Relaxed structures: HfZrNb2N4

Biaxial strain was applied to HfZrNb2N4 in the (001) plane. Positive strain is tensile. Indices refer to the conventional cell of the ordered crystal (P2/m). The atoms and the rest of the lattice relaxed, so that the only stress is the imposed one.

HfZrNb2N4 (P2/m), -1.6% biaxial strain in the (001) plane, relaxed in PBEsol (VASP):
{"group": "P2/m", "cell": {"a": 5.35, "b": 3.1, "c": 5.524, "beta": 108.98}, "sites": [["Hf", "1g", 0.5, 0, 0.5], ["N", "2m", 0.2479, 0, 0.7447], ["N", "2n", 0.2515, 0.5, 0.2554], ["Nb", "1a", 0, 0, 0], ["Nb", "1f", 0, 0.5, 0.5], ["Zr", "1e", 0.5, 0.5, 0]]}

HfZrNb2N4 (P2/m), -0.8% biaxial strain in the (001) plane, relaxed in PBEsol (VASP):
{"group": "P2/m", "cell": {"a": 5.394, "b": 3.125, "c": 5.489, "beta": 109.27}, "sites": [["Hf", "1g", 0.5, 0, 0.5], ["N", "2m", 0.2482, 0, 0.7448], ["N", "2n", 0.2517, 0.5, 0.2554], ["Nb", "1a", 0, 0, 0], ["Nb", "1f", 0, 0.5, 0.5], ["Zr", "1e", 0.5, 0.5, 0]]}

HfZrNb2N4 (P2/m), +0.8% biaxial strain in the (001) plane, relaxed in PBEsol (VASP):
{"group": "P2/m", "cell": {"a": 5.423, "b": 3.176, "c": 5.481, "beta": 109.84}, "sites": [["Hf", "1g", 0.5, 0, 0.5], ["N", "2m", 0.2552, 0, 0.7512], ["N", "2n", 0.2554, 0.5, 0.2523], ["Nb", "1a", 0, 0, 0], ["Nb", "1e", 0.5, 0.5, 0], ["Zr", "1f", 0, 0.5, 0.5]]}

HfZrNb2N4 (P2/m), +1.6% biaxial strain in the (001) plane, relaxed in PBEsol (VASP):
{"group": "P2/m", "cell": {"a": 5.394, "b": 3.201, "c": 5.524, "beta": 110.14}, "sites": [["Hf", "1g", 0.5, 0, 0.5], ["N", "2m", 0.2551, 0, 0.7509], ["N", "2n", 0.2554, 0.5, 0.2525], ["Nb", "1a", 0, 0, 0], ["Nb", "1e", 0.5, 0.5, 0], ["Zr", "1f", 0, 0.5, 0.5]]}

HfZrNb2N4 (P2/m), +1.6% biaxial strain in the (001) plane, other dimensions held, relaxed in PBEsol (VASP):
{"group": "P2/m", "cell": {"a": 5.465, "b": 3.201, "c": 5.524, "beta": 109.84}, "sites": [["Hf", "1g", 0.5, 0, 0.5], ["N", "2m", 0.2553, 0, 0.7507], ["N", "2n", 0.2559, 0.5, 0.2529], ["Nb", "1a", 0, 0, 0], ["Nb", "1e", 0.5, 0.5, 0], ["Zr", "1f", 0, 0.5, 0.5]]}
